Relaxed structures: SnGePCl

Biaxial strain was applied to a sheet of SnGePCl in its plane. Positive strain is tensile. Only the atoms relaxed in the strained cells.

A sheet of SnGePCl, unstable to distortion according to a learned potential, relaxed in PBEsol (GPAW):
8
Lattice="4.7201 0 0 0 3.8788 0 0 0 21.3737" pbc="T T F"
Cl 2.166 0 6.544
Ge 0.91 1.939 7.606
Sn 4.015 0 9.294
P 2.349 1.939 9.568
P 4.709 0 11.805
Sn 1.655 1.939 12.08
Ge 3.27 0 13.767
Cl 4.526 1.939 14.83

A sheet of SnGePCl, +0.75% biaxial strain in its plane, relaxed in PBEsol (GPAW):
8
Lattice="4.7569 0 0 0 3.9078 0 0 0 21.3737" pbc="T T F"
Cl 2.162 0 6.562
Ge 0.926 1.954 7.625
Sn 4.042 0 9.295
P 2.383 1.954 9.574
P 0.004 0 11.8
Sn 1.664 1.954 12.078
Ge 3.304 0 13.749
Cl 4.541 1.954 14.811

A sheet of SnGePCl, +1.5% biaxial strain in its plane, relaxed in PBEsol (GPAW):
8
Lattice="4.7923 0 0 0 3.9369 0 0 0 21.3737" pbc="T T F"
Cl 2.159 0 6.58
Ge 0.941 1.968 7.643
Sn 4.069 0 9.297
P 2.415 1.968 9.579
P 0.019 0 11.795
Sn 1.673 1.968 12.077
Ge 3.338 0 13.731
Cl 4.555 1.968 14.794

A sheet of SnGePCl, +2.25% biaxial strain in its plane, relaxed in PBEsol (GPAW):
8
Lattice="4.8277 0 0 0 3.966 0 0 0 21.3737" pbc="T T F"
Cl 2.154 0 6.598
Ge 0.957 1.983 7.661
Sn 4.096 0 9.299
P 2.448 1.983 9.583
P 0.034 0 11.79
Sn 1.682 1.983 12.075
Ge 3.371 0 13.713
Cl 4.568 1.983 14.776
